Relaxed structures: SnGeO2

Biaxial strain was applied to SnGeO2 in the (001) plane. Positive strain is tensile. The atoms and the rest of the lattice relaxed, so that the only stress is the imposed one.

SnGeO2 (P4/nmm), -1.5% biaxial strain in the (001) plane, relaxed in rVV10:
{"group": "P4/nmm", "origin": 2, "cell": {"a": 3.72, "c": 9.539}, "sites": [["Ge", "2c", 0.25, 0.25, 0.6064], ["O", "2a", 0.25, 0.75, 0], ["O", "2b", 0.25, 0.75, 0.5], ["Sn", "2c", 0.25, 0.25, 0.1282]]}

SnGeO2 (P4/nmm), -0.75% biaxial strain in the (001) plane, relaxed in rVV10:
{"group": "P4/nmm", "origin": 2, "cell": {"a": 3.748, "c": 9.484}, "sites": [["Ge", "2c", 0.25, 0.25, 0.606], ["O", "2a", 0.25, 0.75, 0], ["O", "2b", 0.25, 0.75, 0.5], ["Sn", "2c", 0.25, 0.25, 0.128]]}

SnGeO2 (P4/nmm), +0.75% biaxial strain in the (001) plane, relaxed in rVV10:
{"group": "P4/nmm", "origin": 2, "cell": {"a": 3.805, "c": 9.38}, "sites": [["Ge", "2c", 0.25, 0.25, 0.605], ["O", "2a", 0.25, 0.75, 0], ["O", "2b", 0.25, 0.75, 0.5], ["Sn", "2c", 0.25, 0.25, 0.1276]]}

SnGeO2 (P4/nmm), +1.5% biaxial strain in the (001) plane, relaxed in rVV10:
{"group": "P4/nmm", "origin": 2, "cell": {"a": 3.833, "c": 9.328}, "sites": [["Ge", "2c", 0.25, 0.25, 0.6044], ["O", "2a", 0.25, 0.75, 0], ["O", "2b", 0.25, 0.75, 0.5], ["Sn", "2c", 0.25, 0.25, 0.1274]]}

SnGeO2 (P4/nmm), +1.5% biaxial strain in the (001) plane, other dimensions held, relaxed in rVV10:
{"group": "P4/nmm", "origin": 2, "cell": {"a": 3.833, "c": 9.43}, "sites": [["Ge", "2c", 0.25, 0.25, 0.6035], ["O", "2a", 0.25, 0.75, 0], ["O", "2b", 0.25, 0.75, 0.5], ["Sn", "2c", 0.25, 0.25, 0.1262]]}
